Relaxed structures: TiCrP

Films of TiCrP with (10-10) faces were cut to different thicknesses. Each has the bulk's composition, and bare surfaces. The in-plane lattice was held at the bulk's, and all atoms relaxed.

TiCrP (P-62m), relaxed in PBE (Quantum ESPRESSO):
{"group": "P-62m", "cell": {"a": 6.405, "c": 3.241}, "sites": [["Cr", "3f", 0, 0.2537, 0], ["P", "1b", 0, 0, 0.5], ["P", "2c", "1/3", "2/3", 0], ["Ti", "3g", 0, 0.5951, 0.5]]}

The (10-10) surface of TiCrP (P-62m), 5.5 Å film, relaxed in PBE (Quantum ESPRESSO) (doubtful):
9
Lattice="6.4047 0 0 0 3.2411 0 0 0 17.4904" pbc="T T F"
Ti 4.507 1.621 6.676
P 0.026 0 6.882
Cr 2.41 0 7.324
Cr 4.825 0 8.745
Ti 0.586 1.621 8.745
P 3.12 1.621 8.745
Cr 2.41 0 10.166
P 0.026 0 10.608
Ti 4.507 1.621 10.814

The (10-10) surface of TiCrP (P-62m), 11.1 Å film, relaxed in PBE (Quantum ESPRESSO) (doubtful):
18
Lattice="6.4047 0 0 0 3.2411 0 0 0 23.0362" pbc="T T F"
Ti 4.543 1.621 6.666
P 0.047 0 6.899
Cr 2.426 0 7.305
Cr 4.821 0 8.735
P 3.148 1.621 8.73
Ti 0.592 1.621 8.787
Cr 2.377 0 10.152
P 6.391 0 10.606
Ti 4.477 1.621 10.973
Ti 1.275 1.621 12.063
P 3.189 0 12.431
Cr 5.579 0 12.884
Ti 3.794 1.621 14.249
Cr 1.618 0 14.301
P 6.35 1.621 14.306
Cr 5.629 0 15.731
P 3.249 0 16.137
Ti 1.341 1.621 16.37

The (10-10) surface of TiCrP (P-62m), 16.6 Å film, relaxed in PBE (Quantum ESPRESSO) (doubtful):
27
Lattice="6.4047 0 0 0 3.2411 0 0 0 28.5821" pbc="T T F"
Ti 4.549 1.621 6.663
P 0.052 0 6.897
Cr 2.435 0 7.305
Cr 4.829 0 8.737
P 3.157 1.621 8.729
Ti 0.599 1.621 8.783
Cr 2.388 0 10.151
P 6.399 0 10.603
Ti 4.478 1.621 10.978
Ti 1.289 1.621 12.051
P 3.188 0 12.441
Cr 5.575 0 12.883
Cr 1.608 0 14.291
Ti 3.797 1.621 14.291
P 6.387 1.621 14.291
Cr 5.575 0 15.699
P 3.188 0 16.141
Ti 1.289 1.621 16.531
Ti 4.478 1.621 17.604
P 6.399 0 17.979
Cr 2.388 0 18.431
Cr 4.829 0 19.845
Ti 0.599 1.621 19.799
P 3.157 1.621 19.853
Cr 2.435 0 21.277
P 0.052 0 21.685
Ti 4.549 1.621 21.919

The (10-10) surface of TiCrP (P-62m), 22.2 Å film, relaxed in PBE (Quantum ESPRESSO) (doubtful):
36
Lattice="6.4047 0 0 0 3.2411 0 0 0 34.1279" pbc="T T F"
Ti 4.552 1.621 6.662
P 0.055 0 6.896
Cr 2.438 0 7.303
Cr 4.832 0 8.735
P 3.16 1.621 8.727
Ti 0.603 1.621 8.78
Cr 2.392 0 10.15
P 6.402 0 10.601
Ti 4.482 1.621 10.975
Ti 1.292 1.621 12.049
P 3.193 0 12.439
Cr 5.579 0 12.882
Cr 1.613 0 14.29
Ti 3.801 1.621 14.29
P 6.393 1.621 14.289
Cr 5.582 0 15.698
P 3.191 0 16.139
Ti 1.286 1.621 16.536
Ti 4.488 1.621 17.592
P 6.394 0 17.989
Cr 2.38 0 18.43
Cr 4.815 0 19.837
Ti 0.598 1.621 19.837
P 3.19 1.621 19.839
Cr 2.376 0 21.246
P 6.395 0 21.689
Ti 4.494 1.621 22.079
Ti 1.279 1.621 23.152
P 3.2 0 23.527
Cr 5.594 0 23.978
Ti 3.805 1.621 25.347
Cr 1.63 0 25.393
P 6.363 1.621 25.401
Cr 5.64 0 26.825
P 3.257 0 27.232
Ti 1.35 1.621 27.466
